Relaxed structures: HfTiO4

Films of HfTiO4 with (110) faces were cut to different thicknesses. Each has the bulk's composition, and bare surfaces. Indices refer to the conventional cell of the ordered crystal (I41md). On the tetragonal axes of the simpler crystal in which Ti and Hf aren't told apart, (110) is of the type {100}. The in-plane lattice was held at the bulk's, and all atoms relaxed.

The (110) surface of HfTiO4 (I41md), 4.7 Å film, relaxed in PBEsol (VASP):
12
Lattice="5.6212 0 0 -2.2638 5.1452 0 0 0 17.2043" pbc="T T F"
O 0.121 1.647 6.521
O 1.867 4.388 6.514
Ti 5.386 0.138 7.468
Hf 1.53 2.678 7.471
O 1.686 0.694 8.246
O 3.425 3.319 8.159
O 4.497 0.694 8.959
O 0.615 3.319 9.045
Ti 2.575 0.138 9.737
Hf 4.341 2.678 9.733
O 2.931 1.647 10.683
O -0.944 4.388 10.69

The (110) surface of HfTiO4 (I41md), 7.1 Å film, relaxed in PBEsol (VASP):
18
Lattice="5.6212 0 0 -2.2638 5.1452 0 0 0 19.5581" pbc="T T F"
O 0.294 1.51 6.466
O 1.965 4.326 6.488
Ti 5.482 0.047 7.453
Hf 1.639 2.595 7.464
O 3.483 3.294 8.166
O 1.754 0.684 8.345
O 4.459 0.701 8.899
O 0.574 3.361 8.918
Ti 2.813 0.004 9.779
Hf -1.131 2.574 9.779
O -1.097 4.452 10.64
O 2.788 1.791 10.659
O 1.598 4.453 11.214
O -0.066 1.942 11.392
Ti 1.778 2.464 12.105
Hf -2.227 5.118 12.094
O 1.489 0.968 13.07
O 2.943 3.45 13.092

The (110) surface of HfTiO4 (I41md), 9.4 Å film, relaxed in PBEsol (VASP):
24
Lattice="5.6212 0 0 -2.2638 5.1452 0 0 0 21.9119" pbc="T T F"
O 0.249 1.533 6.448
O 1.896 4.369 6.46
Ti 5.41 0.081 7.436
Hf 1.57 2.655 7.436
O 3.423 3.323 8.149
O 1.689 0.72 8.336
O 4.414 0.72 8.875
O 0.522 3.402 8.88
Ti 2.673 0.113 9.752
Hf 4.429 2.617 9.751
O 2.82 1.747 10.674
O -1.064 4.447 10.66
O 1.688 4.319 11.238
O 0.068 1.875 11.252
Hf 5.561 0.044 12.161
Ti 1.541 2.686 12.16
O 1.654 0.83 13.032
O 3.282 3.293 13.036
O 0.557 3.292 13.576
O 4.555 0.75 13.763
Hf 2.702 0.083 14.476
Ti 4.278 2.653 14.476
O 3.028 1.796 15.452
O -0.883 4.105 15.464
